Relaxed structures: Ba2PdAu3Ga4

One point defect at a time was put into Ba2PdAu3Ga4: Ga vacancy (site 1 of 3); Ba vacancy. The perfect cell has 30 atoms. Its lattice was held, and the atoms relaxed.

A neutral Ga vacancy (site 1 of 3) in Ba2PdAu3Ga4 (P-4m2), 30-atom cell, relaxed in r2SCAN:
{"group": "C222", "cell": {"a": 6.52, "b": 19.561, "c": 10.551}, "sites": [["Au", "2a", 0, 0, 0], ["Au", "4g", 0, 0.3393, 0], ["Au", "4k", 0.25, 0.25, 0.6392], ["Au", "8l", 0.2374, 0.4113, 0.3734], ["Ba", "4k", 0.25, 0.25, 0.2395], ["Ba", "8l", 0.2418, 0.0813, 0.741], ["Ga", "2c", 0, 0.5, 0.5], ["Ga", "4h", 0, 0.1692, 0.5], ["Ga", "4h", 0, 0.3245, 0.5], ["Ga", "4k", 0.25, 0.25, 0.8934], ["Ga", "8l", 0.2492, 0.0804, 0.1172], ["Pd", "2b", 0, 0.5, 0], ["Pd", "4g", 0, 0.1631, 0]]}

A neutral Ga vacancy (site 1 of 3) in Ba2PdAu3Ga4 (P-4m2), 30-atom cell, relaxed in PBEsol:
{"group": "C222", "cell": {"a": 6.465, "b": 19.394, "c": 10.4}, "sites": [["Au", "2a", 0, 0, 0], ["Au", "4g", 0, 0.3399, 0], ["Au", "4k", 0.25, 0.25, 0.6401], ["Au", "8l", 0.2399, 0.4121, 0.3745], ["Ba", "4k", 0.25, 0.25, 0.2397], ["Ba", "8l", 0.2421, 0.0815, 0.7415], ["Ga", "2c", 0, 0.5, 0.5], ["Ga", "4h", 0, 0.1693, 0.5], ["Ga", "4h", 0, 0.3254, 0.5], ["Ga", "4k", 0.25, 0.25, 0.8936], ["Ga", "8l", 0.2493, 0.0801, 0.1205], ["Pd", "2b", 0, 0.5, 0], ["Pd", "4g", 0, 0.162, 0]]}

A neutral Ba vacancy in Ba2PdAu3Ga4 (P-4m2), 30-atom cell, relaxed in r2SCAN:
29
Lattice="-4.6106 -4.6106 0 -4.6106 9.2213 0 0 0 -10.551" pbc="T T T"
Pd -4.611 0 -10.547
Au -6.987 2.342 -10.511
Au -2.305 2.305 -10.542
Pd -9.177 4.543 -10.493
Pd -4.655 4.679 -10.493
Au -6.845 6.879 -10.511
Ga -2.27 -0.035 -9.341
Ga -2.341 4.646 -9.341
Ga -6.916 4.611 -9.239
Ba -4.592 -2.325 -7.94
Ba -4.629 2.325 -7.94
Au -6.908 -0.008 -6.685
Au -2.313 0.008 -6.685
Au -6.916 4.611 -6.593
Ga -7.007 2.269 -5.352
Ga -4.57 4.706 -5.355
Ga -6.825 6.952 -5.352
Ga -4.651 9.126 -5.355
Ga -4.611 0 -5.311
Ga -2.305 2.305 -5.302
Au -4.601 -2.317 -3.95
Au -4.62 2.317 -3.95
Au -4.611 6.916 -3.877
Ba -6.916 4.611 -2.658
Ba -6.888 -0.015 -2.596
Ba -2.333 0.015 -2.596
Ga -4.611 6.916 -1.217
Ga -4.571 -2.365 -1.134
Ga -4.65 2.365 -1.134

A neutral Ba vacancy in Ba2PdAu3Ga4 (P-4m2), 30-atom cell, relaxed in PBEsol:
29
Lattice="-4.5712 -4.5712 0 -4.5712 9.1423 0 0 0 -10.4001" pbc="T T T"
Au -6.92 2.332 -10.363
Au -2.286 2.286 -10.397
Pd -9.09 4.515 -10.355
Pd -4.623 4.627 -10.355
Au -6.794 6.81 -10.363
Ga -2.246 -0.037 -9.204
Ga -2.325 4.609 -9.204
Ga -6.857 4.571 -9.08
Ba -4.56 -2.298 -7.836
Ba -4.583 2.298 -7.836
Au -6.844 -0.012 -6.596
Au -2.298 0.012 -6.596
Au -6.857 4.571 -6.488
Ga -6.921 2.246 -5.263
Ga -4.528 4.638 -5.265
Ga -6.792 6.897 -5.263
Ga -4.615 9.075 -5.265
Ga -4.571 0 -5.227
Ga -2.286 2.286 -5.219
Au -4.564 -2.294 -3.868
Au -4.578 2.294 -3.868
Au -4.571 6.857 -3.832
Ba -6.834 -0.01 -2.553
Ba -2.308 0.01 -2.553
Ba -6.857 4.571 -2.618
Ga -4.534 -2.339 -1.152
Ga -4.608 2.339 -1.152
Ga -4.571 6.857 -1.214
Pd -4.571 0 -0.007
